Relaxed structures: Mg16O15N

A second N atom was put on O sites at different distances from the first, in N-doped MgO. All runs used one cell of 32 atoms, in which the atoms and the lattice relaxed.

Mg16O15N (Im-3m), spin-polarized, relaxed in PBEsol (VASP):
{"group": "Im-3m", "cell": {"a": 8.447}, "sites": [["Mg", "8c", 0.25, 0.25, 0.25], ["Mg", "12d", 0, 0.25, 0.5], ["Mg", "12e", 0, 0, 0.2518], ["N", "2a", 0, 0, 0], ["O", "6b", 0, 0, 0.5], ["O", "24h", 0, 0.2512, 0.2512]]}

Mg8O7N (Fmmm), close pair, spin-polarized, relaxed in PBEsol (VASP):
{"group": "Fmmm", "cell": {"a": 8.493, "b": 11.881, "c": 12.042}, "sites": [["Mg", "8i", 0, 0, 0.1249], ["Mg", "8i", 0, 0, 0.3701], ["Mg", "16k", 0.25, 0.125, 0.25], ["Mg", "16m", 0, 0.2494, 0.3734], ["Mg", "16o", 0.2467, 0.1245, 0], ["N", "8h", 0, 0.1215, 0.5], ["O", "8h", 0, 0.1255, 0], ["O", "16j", 0.25, 0.25, 0.1253], ["O", "16m", 0, 0.1253, 0.2476], ["O", "16n", 0.2466, 0, 0.1264]]}

Mg8O7N (I4/mmm), far pair, spin-polarized, relaxed in PBEsol (VASP):
{"group": "I4/mmm", "cell": {"a": 8.468, "c": 8.486}, "sites": [["Mg", "4d", 0, 0.5, 0.25], ["Mg", "4e", 0, 0, 0.2497], ["Mg", "8f", 0.25, 0.25, 0.25], ["Mg", "8i", 0, 0.2526, 0], ["Mg", "8j", 0, 0.253, 0.5], ["N", "2a", 0, 0, 0], ["N", "2b", 0, 0, 0.5], ["O", "4c", 0, 0.5, 0], ["O", "8h", 0.2499, 0.2499, 0.5], ["O", "16n", 0, 0.2532, 0.2501]]}
